Relaxed structures: PbSiAs2

In strained PbSiAs2, one Si atom in 7 was replaced by Al or In. All runs used one cell of 28 atoms, in which the atoms and the lattice normal to the strained plane relaxed.

PbSiAs2 (R3m), under -1.5% of biaxial strain in the (0001) plane (on the ordered crystal's own axes), relaxed in PBE+D3(BJ) (GPAW):
{"group": "R3m", "cell": {"a": 3.82, "c": 26.122}, "sites": [["As", "3a", 0, 0, 0.3608], ["As", "3a", 0, 0, 0.8983], ["Pb", "3a", 0, 0, 0.5037], ["Si", "3a", 0, 0, 0.9872]]}

Al substituting for Si in PbSiAs2 (R3m), under -1.5% of biaxial strain in the (0001) plane (on the ordered crystal's own axes), 1 in 7, spin-polarized, relaxed in PBE+D3(BJ) (GPAW) (doubtful):
{"group": "R3", "cell": {"a": 10.106, "c": 26.236}, "sites": [["Al", "3a", 0, 0, 0.9874], ["As", "3a", 0, 0, 0.3602], ["As", "3a", 0, 0, 0.8944], ["As", "9b", 0.0471, 0.808, 0.5651], ["As", "9b", 0.0493, 0.803, 0.0278], ["As", "9b", 0.1397, 0.4254, 0.8997], ["As", "9b", 0.1417, 0.4322, 0.3595], ["Pb", "3a", 0, 0, 0.5042], ["Pb", "9b", 0.0463, 0.8124, 0.1713], ["Pb", "9b", 0.1398, 0.4242, 0.5021], ["Si", "9b", 0.0433, 0.805, 0.6539], ["Si", "9b", 0.1433, 0.4285, 0.9885]]}

In substituting for Si in PbSiAs2 (R3m), under -1.5% of biaxial strain in the (0001) plane (on the ordered crystal's own axes), 1 in 7, spin-polarized, relaxed in PBE+D3(BJ) (GPAW) (doubtful):
{"group": "R3", "cell": {"a": 10.106, "c": 26.123}, "sites": [["As", "3a", 0, 0, 0.3624], ["As", "3a", 0, 0, 0.8799], ["As", "9b", 0.0497, 0.8058, 0.5659], ["As", "9b", 0.0514, 0.7969, 0.0309], ["As", "9b", 0.135, 0.4179, 0.9015], ["As", "9b", 0.1412, 0.4352, 0.3607], ["In", "3a", 0, 0, 0.9815], ["Pb", "3a", 0, 0, 0.5061], ["Pb", "9b", 0.0461, 0.8161, 0.1729], ["Pb", "9b", 0.127, 0.4075, 0.4957], ["Si", "9b", 0.0396, 0.8023, 0.6551], ["Si", "9b", 0.1432, 0.4303, 0.9906]]}
